Relaxed structures: CoNiGeSi

Films of CoNiGeSi with (010) faces were cut to different thicknesses. Each has the bulk's composition, and bare surfaces. Indices refer to the conventional cell of the ordered crystal (Pmn21). The in-plane lattice was held at the bulk's, and all atoms relaxed.

The (010) surface of CoNiGeSi (Pmn21), 5.3 Å film, relaxed in PBE (Quantum ESPRESSO):
8
Lattice="5.8676 0 0 0 3.2591 0 0 0 17.6354" pbc="T T F"
Ge 2.498 1.63 6.495
Ni 4.722 1.63 7.505
Co 1.13 0 7.634
Si 3.385 0 8.451
Si 0.451 1.63 9.184
Co 4.064 1.63 10.001
Ni 1.789 0 10.131
Ge 5.432 0 11.14

The (010) surface of CoNiGeSi (Pmn21), 15.9 Å film, relaxed in PBE (Quantum ESPRESSO):
24
Lattice="5.8676 0 0 0 3.2591 0 0 0 28.2669" pbc="T T F"
Ge 2.49 1.63 6.549
Ni 4.705 1.63 7.524
Co 1.09 0 7.619
Si 3.379 0 8.45
Si 0.445 1.63 9.124
Ni 1.816 0 10.126
Co 4.072 1.63 10.079
Ge 5.439 0 11.13
Ge 2.496 1.63 11.822
Ni 4.744 1.63 12.828
Co 1.142 0 12.897
Si 3.386 0 13.815
Si 0.452 1.63 14.451
Ni 1.81 0 15.439
Co 4.076 1.63 15.37
Ge 5.43 0 16.445
Ge 2.505 1.63 17.137
Ni 4.75 1.63 18.141
Co 1.138 0 18.188
Si 3.379 0 19.143
Si 0.445 1.63 19.817
Co 4.024 1.63 20.648
Ni 1.772 0 20.743
Ge 5.424 0 21.718
